Relaxed structures: Mg5ZnO6

Hydrostatic pressure was applied to Mg5ZnO6. The atoms and the lattice relaxed at each pressure.

Mg5ZnO6 (Cmmm), relaxed in PBEsol (VASP):
{"group": "Cmmm", "cell": {"a": 4.222, "b": 12.666, "c": 4.221}, "sites": [["Mg", "2a", 0, 0, 0], ["Mg", "4i", 0, 0.3334, 0], ["Mg", "4j", 0, 0.1657, 0.5], ["O", "2b", 0, 0.5, 0], ["O", "2d", 0, 0, 0.5], ["O", "4i", 0, 0.1659, 0], ["O", "4j", 0, 0.331, 0.5], ["Zn", "2c", 0, 0.5, 0.5]]}

Mg5ZnO6 (Cmmm), at 2.5 GPa, relaxed in PBEsol (VASP):
{"group": "Cmmm", "cell": {"a": 4.201, "b": 12.604, "c": 4.2}, "sites": [["Mg", "2a", 0, 0, 0], ["Mg", "4i", 0, 0.3334, 0], ["Mg", "4j", 0, 0.1657, 0.5], ["O", "2b", 0, 0.5, 0], ["O", "2d", 0, 0, 0.5], ["O", "4i", 0, 0.1659, 0], ["O", "4j", 0, 0.3309, 0.5], ["Zn", "2c", 0, 0.5, 0.5]]}

Mg5ZnO6 (Cmmm), at 5 GPa, relaxed in PBEsol (VASP):
{"group": "Cmmm", "cell": {"a": 4.181, "b": 12.546, "c": 4.181}, "sites": [["Mg", "2a", 0, 0, 0], ["Mg", "4i", 0, 0.3333, 0], ["Mg", "4j", 0, 0.1657, 0.5], ["O", "2b", 0, 0.5, 0], ["O", "2d", 0, 0, 0.5], ["O", "4i", 0, 0.1659, 0], ["O", "4j", 0, 0.3309, 0.5], ["Zn", "2c", 0, 0.5, 0.5]]}

Mg5ZnO6 (Cmmm), at 7.5 GPa, relaxed in PBEsol (VASP):
{"group": "Cmmm", "cell": {"a": 4.163, "b": 12.492, "c": 4.163}, "sites": [["Mg", "2a", 0, 0, 0], ["Mg", "4i", 0, 0.3333, 0], ["Mg", "4j", 0, 0.1657, 0.5], ["O", "2b", 0, 0.5, 0], ["O", "2d", 0, 0, 0.5], ["O", "4i", 0, 0.1659, 0], ["O", "4j", 0, 0.3308, 0.5], ["Zn", "2c", 0, 0.5, 0.5]]}
